Relaxed structures: LaTa2Ir2

In LaTa2Ir2, every Ta atom was replaced by Ti or Zr. Each began in the structure of LaTa2Ir2, and the atoms and the lattice relaxed within its symmetry.

LaTa2Ir2 (I4/mmm), relaxed in WC (GPAW):
{"group": "I4/mmm", "cell": {"a": 4.445, "c": 10.571}, "sites": [["Ir", "4e", 0, 0, 0.373], ["La", "2a", 0, 0, 0], ["Ta", "4d", 0, 0.5, 0.25]]}

LaTa2Ir2 (I4/mmm), relaxed in TM (VASP):
{"group": "I4/mmm", "cell": {"a": 4.441, "c": 10.604}, "sites": [["Ir", "4e", 0, 0, 0.3736], ["La", "2a", 0, 0, 0], ["Ta", "4d", 0, 0.5, 0.25]]}

LaTa2Ir2 (I4/mmm), relaxed in MS2 (GPAW):
{"group": "I4/mmm", "cell": {"a": 4.436, "c": 10.559}, "sites": [["Ir", "4e", 0, 0, 0.373], ["La", "2a", 0, 0, 0], ["Ta", "4d", 0, 0.5, 0.25]]}

LaTa2Ir2 (I4/mmm), relaxed in vdW-DF2 (SIESTA):
{"group": "I4/mmm", "cell": {"a": 4.545, "c": 11.037}, "sites": [["Ir", "4e", 0, 0, 0.3705], ["La", "2a", 0, 0, 0], ["Ta", "4d", 0, 0.5, 0.25]]}

LaTi2Ir2 (I4/mmm), relaxed in WC (GPAW):
{"group": "I4/mmm", "cell": {"a": 4.271, "c": 10.747}, "sites": [["Ir", "4e", 0, 0, 0.3767], ["La", "2a", 0, 0, 0], ["Ti", "4d", 0, 0.5, 0.25]]}

LaTi2Ir2 (I4/mmm), relaxed in TM (VASP):
{"group": "I4/mmm", "cell": {"a": 4.282, "c": 10.782}, "sites": [["Ir", "4e", 0, 0, 0.3776], ["La", "2a", 0, 0, 0], ["Ti", "4d", 0, 0.5, 0.25]]}

LaTi2Ir2 (I4/mmm), relaxed in MS2 (GPAW):
{"group": "I4/mmm", "cell": {"a": 4.284, "c": 10.751}, "sites": [["Ir", "4e", 0, 0, 0.3776], ["La", "2a", 0, 0, 0], ["Ti", "4d", 0, 0.5, 0.25]]}

LaTi2Ir2 (I4/mmm), relaxed in HSE06 (our DFT code):
{"group": "I4/mmm", "cell": {"a": 4.283, "c": 10.827}, "sites": [["Ir", "4e", 0, 0, 0.3759], ["La", "2a", 0, 0, 0], ["Ti", "4d", 0, 0.5, 0.25]]}

LaTi2Ir2 (I4/mmm), relaxed in vdW-DF2 (SIESTA):
{"group": "I4/mmm", "cell": {"a": 4.381, "c": 11.218}, "sites": [["Ir", "4e", 0, 0, 0.3738], ["La", "2a", 0, 0, 0], ["Ti", "4d", 0, 0.5, 0.25]]}

LaZr2Ir2 (I4/mmm), relaxed in WC (GPAW):
{"group": "I4/mmm", "cell": {"a": 4.523, "c": 10.882}, "sites": [["Ir", "4e", 0, 0, 0.3804], ["La", "2a", 0, 0, 0], ["Zr", "4d", 0, 0.5, 0.25]]}

LaZr2Ir2 (I4/mmm), relaxed in TM (VASP):
{"group": "I4/mmm", "cell": {"a": 4.534, "c": 10.936}, "sites": [["Ir", "4e", 0, 0, 0.3816], ["La", "2a", 0, 0, 0], ["Zr", "4d", 0, 0.5, 0.25]]}

LaZr2Ir2 (I4/mmm), relaxed in MS2 (GPAW):
{"group": "I4/mmm", "cell": {"a": 4.536, "c": 10.885}, "sites": [["Ir", "4e", 0, 0, 0.3813], ["La", "2a", 0, 0, 0], ["Zr", "4d", 0, 0.5, 0.25]]}

LaZr2Ir2 (I4/mmm), relaxed in HSE06 (our DFT code):
{"group": "I4/mmm", "cell": {"a": 4.554, "c": 10.926}, "sites": [["Ir", "4e", 0, 0, 0.3803], ["La", "2a", 0, 0, 0], ["Zr", "4d", 0, 0.5, 0.25]]}

LaZr2Ir2 (I4/mmm), relaxed in vdW-DF2 (SIESTA):
{"group": "I4/mmm", "cell": {"a": 4.632, "c": 11.417}, "sites": [["Ir", "4e", 0, 0, 0.3792], ["La", "2a", 0, 0, 0], ["Zr", "4d", 0, 0.5, 0.25]]}

LaZr2Ir2 (I4/mmm), held on the lattice of LaTa2Ir2, relaxed in r2SCAN (our DFT code):
{"group": "I4/mmm", "cell": {"a": 4.461, "c": 10.686}, "sites": [["Ir", "4e", 0, 0, 0.3811], ["La", "2a", 0, 0, 0], ["Zr", "4d", 0, 0.5, 0.25]]}

LaZr2Ir2 (I4/mmm), held on the lattice of LaTa2Ir2, relaxed in PBEsol (our DFT code):
{"group": "I4/mmm", "cell": {"a": 4.438, "c": 10.553}, "sites": [["Ir", "4e", 0, 0, 0.3806], ["La", "2a", 0, 0, 0], ["Zr", "4d", 0, 0.5, 0.25]]}

LaZr2Ir2 (I4/mmm), held on the lattice of LaTa2Ir2, relaxed in WC (GPAW):
{"group": "I4/mmm", "cell": {"a": 4.445, "c": 10.572}, "sites": [["Ir", "4e", 0, 0, 0.3806], ["La", "2a", 0, 0, 0], ["Zr", "4d", 0, 0.5, 0.25]]}

LaZr2Ir2 (I4/mmm), held on the lattice of LaTa2Ir2, relaxed in MS2 (GPAW):
{"group": "I4/mmm", "cell": {"a": 4.436, "c": 10.56}, "sites": [["Ir", "4e", 0, 0, 0.3814], ["La", "2a", 0, 0, 0], ["Zr", "4d", 0, 0.5, 0.25]]}

LaZr2Ir2 (I4/mmm), held on the lattice of LaTa2Ir2, relaxed in HSE06 (our DFT code):
{"group": "I4/mmm", "cell": {"a": 4.439, "c": 10.712}, "sites": [["Ir", "4e", 0, 0, 0.3811], ["La", "2a", 0, 0, 0], ["Zr", "4d", 0, 0.5, 0.25]]}

LaZr2Ir2 (I4/mmm), held on the lattice of LaTa2Ir2, relaxed in vdW-DF2 (SIESTA):
{"group": "I4/mmm", "cell": {"a": 4.544, "c": 11.038}, "sites": [["Ir", "4e", 0, 0, 0.3806], ["La", "2a", 0, 0, 0], ["Zr", "4d", 0, 0.5, 0.25]]}
